Relaxed structures: Ce2O2Te

Films of Ce2O2Te with (101) faces were cut to different thicknesses. Each has the bulk's composition, and bare surfaces. The in-plane lattice was held at the bulk's, and all atoms relaxed.

Ce2O2Te (I4/mmm), spin-polarized, relaxed in PBE (GPAW):
{"group": "I4/mmm", "cell": {"a": 4.05, "c": 12.866}, "sites": [["Ce", "4e", 0, 0, 0.3433], ["O", "4d", 0, 0.5, 0.25], ["Te", "2a", 0, 0, 0]]}

Ce2O2Te (I4/mmm), spin-polarized, relaxed in PBE+D3(BJ) (VASP):
{"group": "I4/mmm", "cell": {"a": 4.003, "c": 12.658}, "sites": [["Ce", "4e", 0, 0, 0.3455], ["O", "4d", 0, 0.5, 0.25], ["Te", "2a", 0, 0, 0]]}

The (101) surface of Ce2O2Te (I4/mmm), 3.9 Å film, spin-polarized, relaxed in PBE (GPAW):
5
Lattice="7.0414 -0.0035 0 -1.1625 3.8791 0 0 0 15.6516" pbc="T T F"
O 3.852 3.268 6.807
Ce 5.469 1.639 6.97
Te 1.16 0.348 7.826
Ce 2.731 2.932 8.682
O 4.348 1.303 8.845

The (101) surface of Ce2O2Te (I4/mmm), 3.9 Å film, spin-polarized, relaxed in PBE+D3(BJ) (VASP):
5
Lattice="6.9333 -0.0119 0 -1.1493 3.835 0 0 0 15.6516" pbc="T T F"
O 3.75 3.214 6.8
Ce 5.365 1.608 6.922
Te 1.142 0.342 7.826
Ce 2.703 2.9 8.729
O 4.318 1.294 8.852
